Relaxed structures: CuInOTe

In CuInOTe, every In atom was replaced by Sc, La or Bi. Each began in the structure of CuInOTe, and the atoms and the lattice relaxed within its symmetry.

CuInOTe (P4/nmm), unstable to distortion according to a learned potential, relaxed in PBEsol (GPAW):
{"group": "P4/nmm", "origin": 2, "cell": {"a": 3.873, "c": 9.496}, "sites": [["Cu", "2a", 0.25, 0.75, 0], ["In", "2c", 0.25, 0.25, 0.6079], ["O", "2b", 0.25, 0.75, 0.5], ["Te", "2c", 0.25, 0.25, 0.184]]}

CuScOTe (P4/nmm), relaxed in PBEsol (GPAW):
{"group": "P4/nmm", "origin": 2, "cell": {"a": 3.758, "c": 9.224}, "sites": [["Cu", "2a", 0.25, 0.75, 0], ["O", "2b", 0.25, 0.75, 0.5], ["Sc", "2c", 0.25, 0.25, 0.6034], ["Te", "2c", 0.25, 0.25, 0.1999]]}

CuLaOTe (P4/nmm), relaxed in r2SCAN (VASP):
{"group": "P4/nmm", "origin": 2, "cell": {"a": 4.175, "c": 9.378}, "sites": [["Cu", "2a", 0.25, 0.75, 0], ["La", "2c", 0.25, 0.25, 0.6261], ["O", "2b", 0.25, 0.75, 0.5], ["Te", "2c", 0.25, 0.25, 0.1737]]}

CuBiOTe (P4/nmm), relaxed in r2SCAN (VASP):
{"group": "P4/nmm", "origin": 2, "cell": {"a": 4.03, "c": 9.638}, "sites": [["Bi", "2c", 0.25, 0.25, 0.6264], ["Cu", "2a", 0.25, 0.75, 0], ["O", "2b", 0.25, 0.75, 0.5], ["Te", "2c", 0.25, 0.25, 0.1782]]}

CuLaOTe (P4/nmm), held on the lattice of CuInOTe, relaxed in r2SCAN (VASP):
{"group": "P4/nmm", "origin": 2, "cell": {"a": 3.919, "c": 9.567}, "sites": [["Cu", "2a", 0.25, 0.75, 0], ["La", "2c", 0.25, 0.25, 0.6323], ["O", "2b", 0.25, 0.75, 0.5], ["Te", "2c", 0.25, 0.25, 0.176]]}

CuLaOTe (P4/nmm), held on the lattice of CuInOTe, relaxed in PBEsol (GPAW):
{"group": "P4/nmm", "origin": 2, "cell": {"a": 3.873, "c": 9.496}, "sites": [["Cu", "2a", 0.25, 0.75, 0], ["La", "2c", 0.25, 0.25, 0.6341], ["O", "2b", 0.25, 0.75, 0.5], ["Te", "2c", 0.25, 0.25, 0.1775]]}
